Relaxed structures: HgZn3STe3

Films of HgZn3STe3 with (11-20) faces were cut to different thicknesses. Each has the bulk's composition, and bare surfaces. Indices refer to the conventional cell of the ordered crystal (P3m1). The in-plane lattice was held at the bulk's, and all atoms relaxed.

The (11-20) surface of HgZn3STe3 (P3m1), 4.2 Å film, relaxed in r2SCAN:
16
Lattice="14.1175 0 0 0 7.3955 0 0 0 15.1176" pbc="T T F"
Te 5.884 6.078 6.01
Te 9.758 1.117 6.223
Te 2.439 1.189 6.281
S 13.125 6.404 6.882
Zn 3.575 6.415 7.116
Hg 7.179 0.87 7.223
Zn 0.061 0.984 7.238
Zn 10.92 6.524 7.378
Zn 10.92 2.826 7.739
Hg 7.179 4.568 7.894
Zn 0.061 4.682 7.88
Zn 3.575 2.718 8.002
S 13.125 2.706 8.235
Te 2.439 4.887 8.837
Te 9.758 4.815 8.895
Te 5.884 2.38 9.108

The (11-20) surface of HgZn3STe3 (P3m1), 4.2 Å film, relaxed in PBEsol:
16
Lattice="14.0041 0 0 0 7.3362 0 0 0 15.1176" pbc="T T F"
Te 5.84 6.051 6.023
Te 9.679 1.102 6.221
Te 2.416 1.172 6.271
S 13.022 6.346 6.841
Zn 3.543 6.359 7.132
Hg 7.126 0.875 7.23
Zn 0.056 0.978 7.243
Zn 10.835 6.46 7.376
Zn 10.835 2.792 7.741
Hg 7.126 4.543 7.887
Zn 0.056 4.647 7.874
Zn 3.543 2.691 7.986
S 13.022 2.678 8.277
Te 2.416 4.84 8.847
Te 9.679 4.771 8.896
Te 5.84 2.383 9.095

The (11-20) surface of HgZn3STe3 (P3m1), 6.4 Å film, relaxed in r2SCAN:
24
Lattice="14.1175 0 0 0 7.3955 0 0 0 17.2352" pbc="T T F"
Te 5.93 5.936 6.054
Te 2.379 1.365 6.31
Te 10.005 1.377 6.283
S 13.218 6.207 6.715
Hg 7.372 0.792 6.752
Zn 3.552 6.545 6.866
Zn 11.013 6.542 7.044
Zn 14.113 0.869 7.14
Zn 3.255 2.312 8.618
Te 5.934 2.354 8.618
Zn 10.797 2.396 8.618
S 13.2 2.482 8.618
Te 2.468 4.906 8.618
Te 9.741 4.904 8.618
Zn 13.895 5.021 8.618
Hg 6.72 5.108 8.618
Zn 14.113 0.869 10.095
Zn 11.013 6.542 10.192
Zn 3.552 6.545 10.37
Hg 7.372 0.792 10.483
S 13.218 6.207 10.521
Te 2.379 1.365 10.926
Te 10.005 1.377 10.952
Te 5.93 5.936 11.182

The (11-20) surface of HgZn3STe3 (P3m1), 6.4 Å film, relaxed in PBEsol:
24
Lattice="14.0041 0 0 0 7.3362 0 0 0 17.2352" pbc="T T F"
Te 5.89 5.888 6.082
Te 2.364 1.356 6.321
Te 9.911 1.375 6.295
S 13.113 6.148 6.718
Hg 7.295 0.795 6.787
Zn 3.525 6.488 6.896
Zn 10.921 6.501 7.064
Zn 14.002 0.857 7.163
Zn 3.232 2.28 8.618
Te 5.887 2.372 8.618
Zn 10.705 2.353 8.618
S 13.087 2.475 8.618
Te 2.439 4.846 8.618
Te 9.663 4.85 8.618
Zn 13.77 4.964 8.618
Hg 6.734 5.083 8.618
Zn 14.002 0.857 10.072
Zn 10.921 6.501 10.171
Zn 3.525 6.488 10.339
Hg 7.295 0.795 10.448
S 13.113 6.148 10.517
Te 2.364 1.356 10.914
Te 9.911 1.375 10.94
Te 5.89 5.888 11.153

The (11-20) surface of HgZn3STe3 (P3m1), 8.5 Å film, relaxed in r2SCAN:
32
Lattice="14.1175 0 0 0 7.3955 0 0 0 19.3528" pbc="T T F"
Te 5.885 5.993 5.901
Te 10.021 1.328 6.21
Te 2.369 1.333 6.28
Hg 7.393 0.754 6.749
S 13.254 6.263 6.89
Zn 3.558 6.54 6.912
Zn 11.05 6.586 7.163
Zn 0.063 0.907 7.329
Hg 6.93 5.021 8.3
Zn 3.336 2.376 8.475
Zn 10.801 2.413 8.49
Te 5.99 2.365 8.577
Te 2.463 4.896 8.643
S 13.185 2.517 8.686
Te 9.812 4.901 8.666
Zn 13.89 4.97 8.692
Te 2.463 1.199 10.71
Te 9.812 1.203 10.687
Zn 13.89 1.272 10.661
S 13.185 6.215 10.667
Te 5.99 6.063 10.776
Zn 3.336 6.073 10.878
Zn 10.801 6.111 10.863
Hg 6.93 1.323 11.053
Zn 0.063 4.605 12.024
Zn 11.05 2.888 12.189
Zn 3.558 2.842 12.441
S 13.254 2.566 12.463
Hg 7.393 4.452 12.603
Te 2.369 5.031 13.073
Te 10.021 5.026 13.143
Te 5.885 2.295 13.452

The (11-20) surface of HgZn3STe3 (P3m1), 8.5 Å film, relaxed in PBEsol:
32
Lattice="14.0041 0 0 0 7.3362 0 0 0 19.3528" pbc="T T F"
Te 5.838 5.943 5.929
Te 9.923 1.32 6.231
Te 2.356 1.327 6.298
Hg 7.316 0.748 6.799
S 13.158 6.208 6.903
Zn 3.529 6.484 6.947
Zn 10.965 6.542 7.191
Zn 0.07 0.901 7.362
Hg 6.899 4.99 8.308
Zn 3.315 2.348 8.487
Zn 10.707 2.385 8.494
Te 5.948 2.365 8.602
S 13.071 2.507 8.697
Te 2.438 4.845 8.659
Te 9.732 4.857 8.678
Zn 13.769 4.921 8.708
Zn 13.769 1.253 10.645
Te 2.438 1.177 10.693
Te 9.732 1.189 10.674
S 13.071 6.175 10.656
Te 5.948 6.033 10.751
Zn 3.315 6.016 10.866
Zn 10.707 6.053 10.859
Hg 6.899 1.322 11.045
Zn 0.07 4.57 11.99
Zn 10.965 2.874 12.162
Zn 3.529 2.816 12.406
S 13.158 2.54 12.45
Hg 7.316 4.416 12.554
Te 2.356 4.995 13.055
Te 9.923 4.988 13.122
Te 5.838 2.274 13.423

The (11-20) surface of HgZn3STe3 (P3m1), 10.6 Å film, relaxed in r2SCAN:
40
Lattice="14.1175 0 0 0 7.3955 0 0 0 21.4705" pbc="T T F"
Te 5.884 5.987 5.864
Te 10.074 1.349 6.23
Te 2.345 1.352 6.295
Hg 7.436 0.732 6.634
Zn 3.558 6.559 6.869
S 13.289 6.262 6.969
Zn 11.083 6.588 7.144
Zn 0.076 0.911 7.411
Hg 6.93 5.019 8.28
Te 5.973 2.37 8.408
Zn 3.318 2.375 8.501
Zn 10.839 2.419 8.538
Te 2.471 4.896 8.589
Te 9.81 4.886 8.586
S 13.209 2.522 8.797
Zn 13.914 4.98 8.798
Te 2.42 1.213 10.735
Te 9.921 1.223 10.735
Hg 7.097 1.305 10.735
Zn 13.844 1.256 10.735
Zn 3.373 6.131 10.735
Te 6.008 6.088 10.735
Zn 10.795 6.102 10.735
S 13.178 6.177 10.735
S 13.209 2.522 12.673
Zn 13.914 4.98 12.672
Zn 10.839 2.419 12.933
Te 2.471 4.896 12.881
Te 9.81 4.886 12.884
Zn 3.318 2.375 12.969
Te 5.973 2.37 13.063
Hg 6.93 5.019 13.19
Zn 0.076 0.911 14.059
Zn 11.083 6.588 14.326
S 13.289 6.262 14.502
Zn 3.558 6.559 14.601
Hg 7.436 0.732 14.836
Te 10.074 1.349 15.24
Te 2.345 1.352 15.176
Te 5.884 5.987 15.607

The (11-20) surface of HgZn3STe3 (P3m1), 10.6 Å film, relaxed in PBEsol:
40
Lattice="14.0041 0 0 0 7.3362 0 0 0 21.4705" pbc="T T F"
Te 5.842 5.932 5.908
Te 2.333 1.346 6.323
Te 9.976 1.345 6.26
Hg 7.357 0.73 6.692
Zn 3.532 6.503 6.912
S 13.193 6.208 6.988
Zn 10.998 6.548 7.178
Zn 0.085 0.906 7.454
Hg 6.902 4.991 8.305
Te 5.93 2.37 8.438
Zn 3.296 2.346 8.524
Zn 10.748 2.391 8.55
Te 2.447 4.845 8.61
Te 9.733 4.844 8.606
S 13.098 2.511 8.819
Zn 13.795 4.93 8.816
Te 2.394 1.198 10.735
Te 9.835 1.217 10.735
Zn 13.721 1.227 10.735
Hg 7.039 1.278 10.735
Te 5.958 6.035 10.735
Zn 3.341 6.079 10.735
Zn 10.705 6.062 10.735
S 13.07 6.134 10.735
S 13.098 2.511 12.652
Zn 13.795 4.93 12.655
Zn 3.296 2.346 12.946
Zn 10.748 2.391 12.92
Te 2.447 4.845 12.861
Te 9.733 4.844 12.864
Te 5.93 2.37 13.032
Hg 6.902 4.991 13.165
Zn 0.085 0.906 14.016
Zn 10.998 6.548 14.292
S 13.193 6.208 14.483
Zn 3.532 6.503 14.558
Hg 7.357 0.73 14.779
Te 2.333 1.346 15.147
Te 9.976 1.345 15.21
Te 5.842 5.932 15.563
